Pb2GeS3 (Amm2)

This crystal was derived from Pb2SnS3 (Amm2; itself made from PbS by substitution) by replacing Sn by Ge.

Method
Structure relaxed by r2SCAN in the program VASP. Also run on that structure: the hybrid HSE06 (VASP). Relaxed separately: PBEsol (GPAW) and the machine-learned potential SevenNet-0.

Computing times, on virtual CPUs of a shared AMD EPYC server
Method | k-points | One run
r2SCAN (VASP) | 2×7×7 | not given
PBEsol (GPAW) | 2×7×7 | 4 min on 6 CPUs
HSE06 (VASP) | 1×4×4 | not given
SevenNet-0 | n/a | under 1 s on 1 CPU
One run is the wall time to compute the 12-atom cell from scratch, at fixed geometry with those k-points, plus any analysis of its bands, orbitals and charges, which differs between methods.

A machine-learned potential finds that this structure, once disturbed, distorts and gains at least 34 meV per atom. Spin-orbit coupling is left out of the properties listed below, though the crystal holds Pb. The formation energy's elemental references include the S8 molecule.

Structure
The crystal is orthorhombic, Amm2 (No. 38), with a = 12.442 Å, b = 4.061 Å, c = 11.591 Å. Its sites are S 4c (0.3196, 0, 0.3602), 2b (1/2, 0, 0.6440), 2a (0, 0, 0.3560), 4c (0.1631, 0, 0.6598); Ge 4c (0.1593, 0, 0.8595); Pb 4c (0.3293, 0, 0.1256), 2b (1/2, 0, 0.8732), 2a (0, 0, 0.1164). Ge has 5 S at 2.32 to 2.85 Å; Pb has 5 S at 2.66 to 3.03 Å.

Properties
Band gap (eV): r2SCAN gives 1.12, HSE06 gives 1.44, PBEsol gives 0.66
Formation energy (eV/atom): r2SCAN gives −0.484, PBEsol gives −0.435, SevenNet-0 gives −0.400
Volume per atom (Å³): r2SCAN gives 24.40, PBEsol gives 22.92, SevenNet-0 gives 25.53
Harmonic-mean electron mass (m_e): r2SCAN gives 0.229, PBEsol gives 0.200

In r2SCAN the gap is nearly direct; the valence edge is mainly S p and Ge s; the conduction edge is mainly Pb p.

Stability
At 0 K, SevenNet-0 finds it unstable, with imaginary vibration at the zone centre (down to 134i cm⁻¹).